Crystal record: W2CoPtNi2 (P4mm)

W2CoPtNi2 was derived from Fe2CoPtNi2 (P4mm; itself made from NiFe by substitution) by replacing Fe by W.

PBEsol: plane-wave DFT (VASP), gave the structure
HSE06: hybrid DFT (our DFT code), at the PBEsol geometry

Computing times, on virtual CPUs of a shared AMD EPYC server
Method | k-points | One run
PBEsol (VASP) | 14×14×4 | not given
v2-sregTM (VASP) | 14×14×4 | not given
r2SCAN (our DFT code) | 14×14×4 | 4.3 min on 2 CPUs
HSE06 (our DFT code) | 11×11×3 | 66 s on 8 CPUs
PBEsol+DMFT (w2dynamics) | 18×18×4 | not given
One run is the wall time to compute the 6-atom cell from scratch, at fixed geometry with those k-points, plus any analysis of its bands, orbitals and charges, which differs between methods. DMFT's k-points and times are for primitive cells, which can have fewer atoms, and one run covers its bands and all the iterations of its loop.

The anisotropy is the energy with the spins across an axis, as a mean over such directions, less that with them along it. Here that axis is the crystal's main axis of symmetry. It is the spin-orbit part alone, with no dipolar or shape energy, for a perfectly ordered crystal at 0 K, from the magnetic force theorem on a finer k-mesh than the one listed (in the first method, 24×24×6). In tests on 17 metals, PBEsol gave the measured sign for 16, but came within a factor of two for only 10. HSE06 tends to make a metal's bands too wide and its moments too large, so a GGA is often nearer to measurement. Bulk W2CoPtNi2 was computed with parallel spins. At its relaxed geometry under PBEsol, the lower of two antiparallel starts ends within 15 meV per magnetic atom, so the true order is left open.

The crystal is tetragonal (P4mm). Its primitive cell in extended XYZ format, in Å:
6
Lattice="2.6565 0 0 0 2.6565 0 0 0 10.9524" pbc="T T T"
W 0 0 0.018
W 0 0 7.266
Co 1.328 1.328 5.492
Ni 1.328 1.328 1.811
Ni 1.328 1.328 9.127
Pt 0 0 3.667

Method | Formation energy (eV/atom) | Spin moment per atom (μB) | Volume per atom (Å³) | Magnetocrystalline anisotropy (positive for an easy axis), in meV/atom
PBEsol | 0.002 | 0.19 | 12.88 | −0.080
HSE06 | n/a | 0.47 | n/a | n/a

It has no band gap in PBEsol, and the states at the Fermi level are mainly Ni d, Co d and W d. It has none in HSE06 either. In our DFT code, PBEsol gives a magnetocrystalline anisotropy (positive for an easy axis) of −0.050 meV/atom. The force field EAM has no result, as it relaxes the crystal to another structure. Dynamical mean-field theory (PBEsol+DMFT in w2dynamics; U = 7.3 eV and J = 0.88 eV on Co d; U = 8.5 eV and J = 0.93 eV on Ni d) describes the paramagnet at 600 K. Such results depend on U and J. The paramagnet is a Fermi liquid. It has a mass enhancement of 1.5 and no large unscreened d moment.

At 0 K, PBEsol in our DFT code finds no imaginary vibration at the zone centre.